Crystal record: Cd2Hg2ZnTe5 (R3m)

The starting structure is that of CdTe (F-43m), with 1/5 of the Cd replaced by Zn and 2/5 of the Cd replaced by Hg in one ordered arrangement.

Method
We optimised the atoms and lattice with plane-wave PBE in Quantum ESPRESSO, keeping the symmetry. For comparison we relaxed it with the machine-learned potential PET-OMAD-S.

Computing times, on virtual CPUs of a shared server
Method | k-points | One run
PBE (Quantum ESPRESSO) | 7×7×7 | 7.1 min on 8 CPUs
PET-OMAD-S | n/a | under 1 s on 1 CPU
One run is the wall time to compute the 10-atom cell from scratch, at fixed geometry with those k-points, plus any analysis of its bands, orbitals and charges, which differs between methods.

Structure
The crystal is trigonal (R3m). Its primitive cell in extended XYZ format, in Å:
10
Lattice="-4.6359 0 0 2.318 -4.0148 0 2.318 1.3383 18.9401" pbc="T T T"
Zn 2.318 -1.338 15.176
Cd 0 -2.677 18.806
Cd -2.318 -1.338 3.731
Te 0 -2.677 15.937
Te 2.318 -1.338 12.496
Te 0 0 8.617
Te 0 -2.677 4.723
Te -2.318 -1.338 0.865
Hg 0 0 11.485
Hg 0 -2.677 7.599

Zn has 4 Te at 2.68 to 2.78 Å; Cd has 4 Te at 2.85 to 2.87 Å; Hg has 4 Te at 2.86 to 2.88 Å.

Stability
At 0 K, PET-OMAD-S finds no imaginary vibration in a supercell of 40 atoms.

Properties
Property | Method and value
Formation energy (eV/atom) | PBE gives −0.318, PET-OMAD-S gives −0.274
Volume per atom (Å³) | PBE gives 35.25, PET-OMAD-S gives 33.14
Bulk modulus (GPa) | PET-OMAD-S gives 42

It has no band gap in PBE.